Crystal record: Ba2SbNbS6 (P-3m1)

This crystal was built from Ba2SbNbSe6 (P-3m1; itself made from BaZrSe3 by substitution) by replacing Se by S.

How was it computed?
GPAW relaxed the cell in PBEsol, with GPAW's PBE PAW data sets, plane waves to 550 eV, Gaussian smearing of 0.02 eV. That geometry also served for the hybrid HSE06 (VASP). A copy was also relaxed with the machine-learned potential PET-MAD-S 1.6.

Computing times, on virtual CPUs of a shared server
Method | k-points | One run
PBEsol (GPAW) | 4×4×4 | 2.4 min on 2 CPUs
HSE06 (VASP) | 2×2×2 | not given
PET-MAD-S 1.6 | n/a | under 1 s on 1 CPU
One run is the wall time to compute the 10-atom cell from scratch, at fixed geometry with those k-points, plus any analysis of its bands, orbitals and charges, which differs between methods.

A machine-learned potential finds that this structure, once disturbed, distorts and gains at least 48 meV per atom. The HSE06 k-mesh misses a band edge, which was reached by a step of 0.20 eV along the PBEsol bands. The formation energy's elemental references include the S8 molecule.

Where are the atoms?
The crystal is trigonal (P-3m1). Its primitive cell in extended XYZ format, in Å:
10
Lattice="6.7604 0 0 -3.3802 5.8547 0 0 0 6.5301" pbc="T T T"
S 3.38 3.883 5.058
S 1.708 0.986 5.058
S 5.053 0.986 5.058
S 0 1.972 1.472
S 1.672 4.869 1.472
S -1.672 4.869 1.472
Nb 0 0 0
Sb 0 0 3.265
Ba 3.38 1.952 1.197
Ba 0 3.903 5.334

Nb has 6 S at 2.46 and 2 Sb at 3.27 Å.

What is known of its stability?
At 0 K, PET-MAD-S 1.6 finds it unstable against strain.

What does the calculation predict?
Property | PBEsol | HSE06 | PET-MAD-S 1.6
Band gap (eV) | 0.02 | 0.45 | n/a
Formation energy (eV/atom) | −1.218 | n/a | −1.438
Volume per atom (Å³) | 25.85 | n/a | 26.28